Relaxed structures: CdS

One point defect at a time was put into CdS: S vacancy (site 2 of 4); S vacancy (site 3 of 4); S vacancy (site 4 of 4). The perfect cell has 32 atoms. Its lattice was held, and the atoms relaxed.

A neutral S vacancy (site 2 of 4) in CdS (R3m), 32-atom cell, relaxed in HSE06 (our DFT code):
31
Lattice="-8.3314 0 0 -4.1657 -7.2152 0 0 4.8101 13.5717" pbc="T T T"
Cd -12.454 -7.192 0.028
Cd -6.117 -3.533 0.1
S -8.274 -4.779 0.808
S -2.066 -1.195 0.837
S -4.077 -4.826 1.02
S -6.216 -1.12 1.02
Cd -7.799 -4.504 3.24
Cd -2.221 -1.284 3.384
Cd -3.828 -5.097 3.656
Cd -6.326 -0.769 3.656
S -4.289 -2.478 4.211
S -8.36 -2.323 4.252
S -2.025 1.134 4.252
Cd -6.447 1.086 6.248
Cd -8.388 -2.476 6.828
Cd -4.236 -2.447 6.761
Cd -2.171 1.187 6.828
S -4.367 2.287 7.483
S -10.48 -1.242 7.622
S -6.315 -1.187 7.571
S -8.349 2.337 7.571
Cd -6.267 -1.179 10.146
Cd -8.319 2.375 10.146
Cd -4.224 2.37 10.06
Cd -10.444 -1.222 10.171
S -8.346 -2.437 10.988
S -4.195 -2.424 11.033
S -2.116 1.204 10.988
S -6.245 1.203 11.098
Cd -2.086 1.215 13.555
Cd -4.155 4.799 13.555

A neutral S vacancy (site 2 of 4) in CdS (R3m), 32-atom cell, relaxed in PBEsol (our DFT code):
31
Lattice="-8.2422 0 0 -4.1211 -7.138 0 0 4.7586 13.4354" pbc="T T T"
Cd -12.313 -7.111 0.028
Cd -6.043 -3.49 0.126
S -8.187 -4.729 0.792
S -2.04 -1.179 0.828
S -4.024 -4.776 1.035
S -6.146 -1.1 1.035
Cd -7.696 -4.445 3.203
Cd -2.213 -1.279 3.351
Cd -3.759 -5.063 3.638
Cd -6.262 -0.726 3.638
S -4.265 -2.464 4.158
S -8.271 -2.284 4.212
S -1.991 1.115 4.212
Cd -6.393 1.066 6.134
Cd -4.195 -2.424 6.686
Cd -8.297 -2.457 6.762
Cd -2.154 1.178 6.762
S -4.347 2.247 7.393
S -10.371 -1.231 7.542
S -6.249 -1.162 7.49
S -8.25 2.305 7.49
Cd -4.185 2.341 9.943
Cd -6.199 -1.158 10.042
Cd -8.222 2.346 10.042
Cd -10.333 -1.209 10.067
S -8.254 -2.415 10.871
S -4.153 -2.399 10.924
S -2.096 1.194 10.871
S -6.174 1.192 11.008
Cd -2.066 1.203 13.413
Cd -4.11 4.744 13.413

A neutral S vacancy (site 2 of 4) in CdS (R3m), 32-atom cell, relaxed in r2SCAN (our DFT code):
31
Lattice="-8.3198 0 0 -4.1599 -7.2051 0 0 4.8034 13.5537" pbc="T T T"
Cd -12.434 -7.18 0.03
Cd -6.098 -3.523 0.118
S -8.261 -4.771 0.804
S -2.064 -1.193 0.834
S -4.065 -4.822 1.038
S -6.207 -1.112 1.038
Cd -7.751 -4.477 3.23
Cd -2.237 -1.293 3.38
Cd -3.792 -5.112 3.669
Cd -6.322 -0.731 3.669
S -4.306 -2.488 4.198
S -8.351 -2.308 4.246
S -2.013 1.124 4.246
Cd -6.448 1.079 6.195
Cd -4.236 -2.447 6.748
Cd -8.376 -2.477 6.822
Cd -2.172 1.187 6.822
S -4.38 2.273 7.46
S -10.47 -1.243 7.607
S -6.309 -1.175 7.559
S -8.331 2.327 7.559
Cd -4.222 2.364 10.033
Cd -6.258 -1.171 10.132
Cd -8.302 2.368 10.132
Cd -10.431 -1.221 10.155
S -8.334 -2.437 10.968
S -4.192 -2.422 11.02
S -2.116 1.203 10.968
S -6.232 1.204 11.099
Cd -2.085 1.212 13.534
Cd -4.151 4.791 13.534

A neutral S vacancy (site 2 of 4) in CdS (R3m), 32-atom cell, relaxed in LDA (SIESTA):
31
Lattice="-8.124 0 0 -4.062 -7.0356 0 0 4.6904 13.2501" pbc="T T T"
Cd -12.133 -7.007 0.029
Cd -5.975 -3.452 0.165
S -8.095 -4.675 0.8
S -2.011 -1.163 0.814
S -3.964 -4.71 1.047
S -6.06 -1.081 1.047
Cd -7.585 -4.381 3.186
Cd -2.209 -1.277 3.304
Cd -3.669 -5.015 3.603
Cd -6.176 -0.672 3.603
S -4.247 -2.454 4.082
S -8.157 -2.228 4.157
S -1.944 1.082 4.157
Cd -6.294 1.055 5.973
Cd -4.135 -2.389 6.583
Cd -8.164 -2.42 6.672
Cd -2.115 1.173 6.672
S -4.302 2.205 7.276
S -10.22 -1.212 7.433
S -6.149 -1.115 7.373
S -8.101 2.265 7.373
Cd -4.13 2.304 9.799
Cd -10.186 -1.192 9.925
Cd -6.105 -1.126 9.899
Cd -8.089 2.309 9.899
S -8.131 -2.38 10.711
S -2.063 1.181 10.711
S -4.096 -2.367 10.772
S -6.079 1.179 10.89
Cd -2.045 1.186 13.22
Cd -4.056 4.669 13.22

A neutral S vacancy (site 3 of 4) in CdS (R3m), 32-atom cell, relaxed in HSE06 (our DFT code):
31
Lattice="-8.3314 0 0 -4.1657 -7.2152 0 0 4.8101 13.5717" pbc="T T T"
Cd -4.196 -7.2 0.024
S -8.374 -4.788 0.794
S -4.177 -4.786 0.864
S -6.292 -1.18 0.942
S -2.112 -1.208 0.864
Cd -8.339 -4.808 3.357
Cd -4.07 -4.809 3.424
Cd -2.038 -1.289 3.424
Cd -6.283 -1.185 3.532
S -2.031 1.17 4.191
S -4.167 -2.406 4.27
S -8.322 -2.485 4.424
S -6.177 1.231 4.424
Cd -1.537 0.885 6.616
Cd -4.304 -2.327 6.815
Cd -8.427 -2.843 7.06
Cd -5.918 1.501 7.06
S -6.38 -1.129 7.619
S -10.446 -1.278 7.662
S -8.284 2.467 7.662
Cd -4.385 2.529 9.657
Cd -6.331 -1.157 10.171
Cd -10.485 -1.123 10.234
Cd -8.437 2.423 10.234
S -2.3 1.326 10.887
S -8.415 -2.414 10.98
S -4.24 -2.364 11.044
S -6.284 1.276 10.98
Cd -2.147 1.238 13.461
Cd -6.255 1.249 13.557
Cd -4.211 4.789 13.557

A neutral S vacancy (site 3 of 4) in CdS (R3m), 32-atom cell, relaxed in PBEsol (our DFT code):
31
Lattice="-8.2422 0 0 -4.1211 -7.138 0 0 4.7586 13.4354" pbc="T T T"
Cd -4.153 -7.121 0.024
S -8.285 -4.736 0.765
S -4.13 -4.733 0.862
S -6.228 -1.165 0.945
S -2.089 -1.198 0.862
Cd -8.252 -4.755 3.302
Cd -4.017 -4.763 3.4
Cd -2.007 -1.281 3.4
Cd -6.217 -1.171 3.509
S -2.012 1.16 4.143
S -4.12 -2.382 4.234
S -8.228 -2.469 4.398
S -6.099 1.219 4.398
Cd -1.513 0.872 6.551
Cd -4.27 -2.295 6.755
Cd -8.341 -2.842 7.004
Cd -5.832 1.503 7.004
S -6.332 -1.105 7.535
S -10.333 -1.275 7.592
S -8.185 2.445 7.592
Cd -4.35 2.509 9.503
Cd -10.371 -1.106 10.138
Cd -6.269 -1.141 10.066
Cd -8.351 2.393 10.138
S -2.301 1.326 10.762
S -8.325 -2.403 10.864
S -4.199 -2.337 10.934
S -6.204 1.271 10.864
Cd -2.129 1.227 13.31
Cd -6.18 1.241 13.417
Cd -4.167 4.728 13.417

A neutral S vacancy (site 3 of 4) in CdS (R3m), 32-atom cell, relaxed in r2SCAN (our DFT code):
31
Lattice="-8.3198 0 0 -4.1599 -7.2051 0 0 4.8034 13.5537" pbc="T T T"
Cd -4.193 -7.188 0.024
S -8.363 -4.78 0.778
S -4.169 -4.777 0.867
S -2.109 -1.209 0.867
S -6.288 -1.175 0.953
Cd -8.327 -4.802 3.339
Cd -4.057 -4.804 3.426
Cd -2.029 -1.293 3.426
Cd -6.279 -1.18 3.542
S -2.028 1.169 4.184
S -4.161 -2.403 4.268
S -8.31 -2.489 4.435
S -6.161 1.233 4.435
Cd -1.5 0.864 6.602
Cd -4.315 -2.314 6.812
Cd -8.419 -2.875 7.066
Cd -5.881 1.52 7.066
S -6.393 -1.114 7.603
S -10.432 -1.287 7.654
S -8.264 2.469 7.654
Cd -4.386 2.53 9.597
Cd -6.331 -1.15 10.157
Cd -10.47 -1.118 10.224
Cd -8.428 2.419 10.224
S -2.315 1.334 10.858
S -8.407 -2.423 10.963
S -4.24 -2.357 11.029
S -6.267 1.284 10.963
Cd -2.147 1.238 13.428
Cd -6.241 1.254 13.537
Cd -4.208 4.774 13.537

A neutral S vacancy (site 3 of 4) in CdS (R3m), 32-atom cell, relaxed in LDA (SIESTA):
31
Lattice="-8.124 0 0 -4.062 -7.0356 0 0 4.6904 13.2501" pbc="T T T"
Cd -4.097 -7.018 0.02
S -8.165 -4.669 0.724
S -4.068 -4.666 0.862
S -2.057 -1.183 0.862
S -6.142 -1.146 0.944
Cd -8.145 -4.68 3.23
Cd -3.965 -4.701 3.37
Cd -1.975 -1.254 3.37
Cd -6.128 -1.155 3.474
S -2.004 1.155 4.098
S -4.059 -2.349 4.188
S -8.11 -2.44 4.36
S -6.005 1.205 4.36
Cd -1.491 0.859 6.484
Cd -4.239 -2.245 6.676
Cd -8.225 -2.843 6.919
Cd -5.715 1.506 6.919
S -6.289 -1.062 7.415
S -10.189 -1.279 7.494
S -8.051 2.425 7.494
Cd -4.279 2.468 9.292
Cd -6.181 -1.124 9.921
Cd -10.207 -1.091 10.005
Cd -8.223 2.346 10.005
S -2.287 1.318 10.598
S -8.197 -2.402 10.698
S -6.082 1.261 10.698
S -4.137 -2.304 10.779
Cd -2.104 1.213 13.117
Cd -6.08 1.228 13.224
Cd -4.105 4.648 13.224

A neutral S vacancy (site 4 of 4) in CdS (R3m), 32-atom cell, relaxed in HSE06 (our DFT code):
31
Lattice="-8.3314 0 0 -4.1657 -7.2152 0 0 4.8101 13.5717" pbc="T T T"
Cd -7.919 -0.157 0.259
Cd -4.592 -0.157 0.259
S -2.09 -1.07 0.801
S -8.427 -4.836 0.878
S -4.084 -4.836 0.878
Cd -6.256 -1.002 2.869
Cd -2.09 -1.153 3.351
Cd -8.334 -4.705 3.457
Cd -4.178 -4.705 3.457
S -8.241 -2.25 4.12
S -4.27 -2.25 4.12
S -6.256 1.258 4.218
S -2.09 1.262 4.249
Cd -8.308 -2.347 6.693
Cd -4.203 -2.347 6.693
Cd -6.256 1.194 6.783
Cd -2.09 1.228 6.808
S -10.421 -1.203 7.611
S -8.327 2.46 7.616
S -4.184 2.46 7.616
S -6.256 -1.202 7.705
Cd -10.421 -1.264 10.18
Cd -8.342 2.41 10.179
Cd -4.169 2.41 10.179
Cd -6.256 -1.351 10.276
S -6.256 1.134 11.007
S -2.09 1.176 10.999
S -8.396 -2.465 11.201
S -4.115 -2.465 11.201
Cd -6.256 0.565 13.433
Cd -2.09 1.347 13.551

A neutral S vacancy (site 4 of 4) in CdS (R3m), 32-atom cell, relaxed in PBEsol (our DFT code):
31
Lattice="-8.2422 0 0 -4.1211 -7.138 0 0 4.7586 13.4354" pbc="T T T"
Cd -7.803 -0.168 0.28
Cd -4.575 -0.168 0.28
S -2.067 -1.034 0.78
S -8.352 -4.791 0.873
S -4.026 -4.791 0.873
Cd -6.189 -0.981 2.784
Cd -2.067 -1.143 3.308
Cd -8.246 -4.649 3.426
Cd -4.131 -4.649 3.426
S -8.137 -2.21 4.063
S -4.24 -2.21 4.063
S -6.189 1.234 4.172
S -2.067 1.247 4.207
Cd -8.212 -2.315 6.613
Cd -4.165 -2.315 6.613
Cd -6.189 1.173 6.715
Cd -2.067 1.215 6.742
S -10.31 -1.195 7.531
S -8.236 2.44 7.535
S -4.142 2.44 7.535
S -6.189 -1.191 7.649
Cd -10.31 -1.262 10.075
Cd -8.254 2.387 10.074
Cd -4.124 2.387 10.074
Cd -6.189 -1.344 10.201
S -6.189 1.124 10.895
S -2.067 1.158 10.883
S -8.313 -2.443 11.116
S -4.065 -2.443 11.116
Cd -6.189 0.534 13.3
Cd -2.067 1.348 13.409

A neutral S vacancy (site 4 of 4) in CdS (R3m), 32-atom cell, relaxed in r2SCAN (our DFT code):
31
Lattice="-8.3198 0 0 -4.1599 -7.2051 0 0 4.8034 13.5537" pbc="T T T"
Cd -7.874 -0.171 0.279
Cd -4.62 -0.171 0.279
S -2.087 -1.042 0.79
S -8.429 -4.833 0.878
S -4.065 -4.833 0.878
Cd -6.247 -0.994 2.814
Cd -2.087 -1.149 3.341
Cd -8.325 -4.694 3.457
Cd -4.169 -4.694 3.457
S -8.219 -2.234 4.102
S -4.275 -2.234 4.102
S -6.247 1.246 4.21
S -2.087 1.263 4.245
Cd -8.291 -2.338 6.673
Cd -4.202 -2.338 6.673
Cd -6.247 1.184 6.774
Cd -2.087 1.228 6.803
S -10.407 -1.204 7.597
S -8.312 2.463 7.603
S -4.181 2.463 7.603
S -6.247 -1.203 7.71
Cd -10.407 -1.268 10.165
Cd -8.328 2.409 10.164
Cd -4.166 2.409 10.164
Cd -6.247 -1.358 10.281
S -6.247 1.131 10.997
S -2.087 1.173 10.978
S -8.39 -2.464 11.208
S -4.104 -2.464 11.208
Cd -6.247 0.517 13.416
Cd -2.087 1.366 13.527

A neutral S vacancy (site 4 of 4) in CdS (R3m), 32-atom cell, relaxed in LDA (SIESTA):
31
Lattice="-8.124 0 0 -4.062 -7.0356 0 0 4.6904 13.2501" pbc="T T T"
Cd -7.649 -0.195 0.299
Cd -4.55 -0.195 0.299
S -2.038 -0.987 0.74
S -8.255 -4.738 0.863
S -3.944 -4.738 0.863
Cd -6.1 -0.973 2.678
Cd -2.038 -1.126 3.24
Cd -8.136 -4.587 3.379
Cd -4.064 -4.587 3.379
S -8.005 -2.166 3.981
S -4.195 -2.166 3.981
S -6.1 1.183 4.113
S -2.038 1.226 4.152
Cd -8.086 -2.271 6.503
Cd -4.114 -2.271 6.503
Cd -6.1 1.145 6.628
Cd -2.038 1.199 6.655
S -10.162 -1.183 7.422
S -8.114 2.416 7.428
S -4.086 2.416 7.428
S -6.1 -1.179 7.575
Cd -10.162 -1.258 9.934
Cd -8.139 2.365 9.935
Cd -4.061 2.365 9.935
Cd -6.1 -1.305 10.099
S -2.038 1.135 10.719
S -6.1 1.135 10.763
S -8.196 -2.405 10.997
S -4.004 -2.405 10.997
Cd -6.1 0.512 13.139
Cd -2.038 1.343 13.214
